Relaxed structures: SrGaSi

One point defect at a time was put into SrGaSi: Ga vacancy; Sr vacancy; C interstitial. The perfect cell has 30 atoms. Its lattice was held, and the atoms relaxed.

A neutral Ga vacancy in SrGaSi (I41md), 30-atom cell, relaxed in r2SCAN:
29
Lattice="8.7852 -4.3926 0 4.3926 8.7852 0 -2.1963 6.5889 7.3326" pbc="T T T"
Sr 4.393 4.393 0.042
Si 2.214 2.187 1.197
Si 6.602 2.173 1.221
Si 10.968 2.219 1.221
Si 6.571 6.598 1.197
Si 6.589 -2.196 1.255
Ga 2.161 4.399 2.433
Ga 6.624 4.386 2.433
Ga 6.589 8.785 2.44
Ga 6.498 -0.03 2.484
Ga 11.072 4.423 2.484
Sr 8.785 2.196 3.634
Sr 4.378 2.305 3.733
Sr 4.408 6.48 3.733
Sr 8.793 6.584 3.675
Sr 4.385 10.986 3.675
Si 2.034 4.398 4.843
Si 6.751 4.387 4.843
Si 2.281 8.72 4.919
Si 6.589 8.785 4.892
Si 10.897 8.851 4.919
Ga 8.754 8.703 6.133
Ga 0.096 8.793 6.079
Ga 4.424 8.867 6.133
Ga 4.297 13.17 6.079
Sr 6.547 2.291 7.304
Sr 2.238 6.494 7.304
Sr 6.539 6.473 7.285
Sr 6.638 11.097 7.285

A neutral Ga vacancy in SrGaSi (I41md), 30-atom cell, relaxed in PBEsol:
29
Lattice="8.6776 -4.3388 0 4.3388 8.6776 0 -2.1694 6.5082 7.2923" pbc="T T T"
Sr 4.339 4.339 0.044
Si 6.508 -2.169 1.217
Si 2.188 2.164 1.196
Si 6.512 2.151 1.219
Si 10.844 2.187 1.219
Si 6.49 6.513 1.196
Ga 2.097 4.344 2.42
Ga 6.581 4.333 2.42
Ga 6.508 8.678 2.424
Ga 6.44 -0.029 2.461
Ga 10.915 4.368 2.461
Sr 8.678 2.169 3.623
Sr 8.691 6.502 3.649
Sr 4.326 10.853 3.649
Sr 4.325 2.269 3.714
Sr 4.353 6.409 3.714
Si 2.05 4.345 4.832
Si 6.627 4.333 4.832
Si 2.244 8.611 4.888
Si 6.508 8.678 4.863
Si 10.772 8.744 4.888
Ga 0.075 8.698 6.047
Ga 4.263 12.996 6.047
Ga 8.648 8.567 6.097
Ga 4.368 8.788 6.097
Sr 6.452 6.405 7.247
Sr 6.565 10.95 7.247
Sr 6.47 2.251 7.266
Sr 2.208 6.426 7.266

A neutral Sr vacancy in SrGaSi (I41md), 30-atom cell, relaxed in r2SCAN:
29
Lattice="8.7852 -4.3926 0 4.3926 8.7852 0 -2.1963 6.5889 7.3326" pbc="T T T"
Sr 8.724 0.063 0.033
Sr 8.847 4.33 0.033
Si 6.589 -2.196 1.197
Si 2.186 2.213 1.213
Si 6.61 2.204 1.247
Si 10.961 2.188 1.247
Si 6.599 6.572 1.213
Ga 6.495 -0.016 2.426
Ga 2.819 4.389 2.351
Ga 5.967 4.396 2.351
Ga 11.075 4.409 2.426
Ga 6.589 8.785 2.439
Sr 8.716 6.546 3.557
Sr 4.462 11.025 3.557
Sr 8.785 2.196 3.699
Sr 4.387 2.071 3.78
Sr 4.398 6.714 3.78
Si 2.245 4.393 4.878
Si 6.541 4.393 4.878
Si 2.166 8.751 4.855
Si 6.589 8.785 4.907
Si 11.011 8.819 4.855
Ga 4.393 4.393 6.09
Ga 8.968 8.219 6.179
Ga 0.154 9.377 6.185
Ga 4.21 9.352 6.179
Ga 4.238 12.586 6.185
Sr -2.156 6.564 7.291
Sr 2.156 6.614 7.291

A neutral Sr vacancy in SrGaSi (I41md), 30-atom cell, relaxed in PBEsol:
29
Lattice="8.6776 -4.3388 0 4.3388 8.6776 0 -2.1694 6.5082 7.2923" pbc="T T T"
Sr 8.6 0.06 0.044
Sr 8.755 4.279 0.044
Si 6.508 -2.169 1.188
Si 2.15 2.186 1.205
Si 6.539 2.18 1.245
Si 10.816 2.159 1.245
Si 6.527 6.492 1.205
Ga 2.783 4.333 2.337
Ga 5.895 4.345 2.337
Ga 6.392 -0.012 2.412
Ga 10.964 4.351 2.412
Ga 6.508 8.678 2.429
Sr 8.611 6.46 3.527
Sr 4.405 10.896 3.527
Sr 8.678 2.169 3.684
Sr 4.333 2.049 3.772
Sr 4.345 6.629 3.772
Si 2.143 8.641 4.832
Si 10.874 8.714 4.832
Si 2.197 4.33 4.85
Si 6.48 4.347 4.85
Si 6.508 8.678 4.899
Ga 4.339 4.339 6.057
Ga 8.837 8.119 6.137
Ga 4.179 9.236 6.137
Ga 0.128 9.259 6.136
Ga 4.211 12.435 6.136
Sr -2.124 6.488 7.244
Sr 2.124 6.529 7.244

A neutral C interstitial in SrGaSi (I41md), 30-atom cell, relaxed in r2SCAN:
31
Lattice="8.7852 -4.3926 0 4.3926 8.7852 0 -2.1963 6.5889 7.3326" pbc="T T T"
Sr 4.465 -0.017 0.017
Sr 8.776 4.454 0.024
Sr 8.927 0.003 0.105
Sr 4.243 4.377 0.091
Si 2.165 1.738 1.065
Si 6.547 2.222 1.23
Si 6.551 6.518 1.244
Si 6.661 -2.109 1.262
Si 10.964 2.456 1.261
C 2.194 3.35 1.67
Ga 6.543 0.047 2.488
Ga 6.572 4.391 2.464
Ga 11.002 4.547 2.489
Ga 6.645 8.598 2.491
Ga 2.242 4.886 2.681
Sr 8.706 2.247 3.637
Sr 4.226 2.284 3.59
Sr 4.565 11.092 3.603
Sr 8.797 6.596 3.72
Sr 4.451 6.687 3.768
Si 6.575 4.439 4.89
Si 2.225 8.805 4.903
Si 6.592 8.838 4.913
Si 10.969 8.782 4.905
Si 2.2 4.458 5.035
Ga 0.01 8.615 5.998
Ga 4.397 8.904 6.15
Ga 8.777 8.873 6.132
Ga 4.417 4.406 6.168
Ga 4.361 13.279 6.152
Sr 10.922 10.955 7.292

A neutral C interstitial in SrGaSi (I41md), 30-atom cell, relaxed in PBEsol:
31
Lattice="8.6776 -4.3388 0 4.3388 8.6776 0 -2.1694 6.5082 7.2923" pbc="T T T"
Sr 4.409 -0.018 0.013
Sr 8.668 4.404 0.031
Sr 8.815 0.005 0.11
Sr 4.191 4.322 0.091
Si 2.127 1.696 1.058
Si 6.472 2.194 1.226
Si 10.824 2.427 1.246
Si 6.465 6.438 1.233
Si 6.578 -2.081 1.253
C 2.168 3.318 1.641
Ga 6.446 0.049 2.471
Ga 6.486 4.336 2.45
Ga 10.878 4.492 2.476
Ga 6.584 8.485 2.493
Ga 2.224 4.837 2.673
Sr 8.598 2.221 3.619
Sr 4.175 2.257 3.565
Sr 4.507 10.958 3.58
Sr 8.692 6.507 3.703
Sr 4.401 6.609 3.751
Si 6.49 4.39 4.866
Si 2.205 8.69 4.878
Si 6.511 8.734 4.897
Si 10.833 8.665 4.878
Si 2.174 4.385 5.01
Ga 0.008 8.517 5.965
Ga 4.364 4.355 6.132
Ga 4.346 8.794 6.117
Ga 8.671 8.765 6.092
Ga 4.305 13.134 6.113
Sr 10.784 10.818 7.25
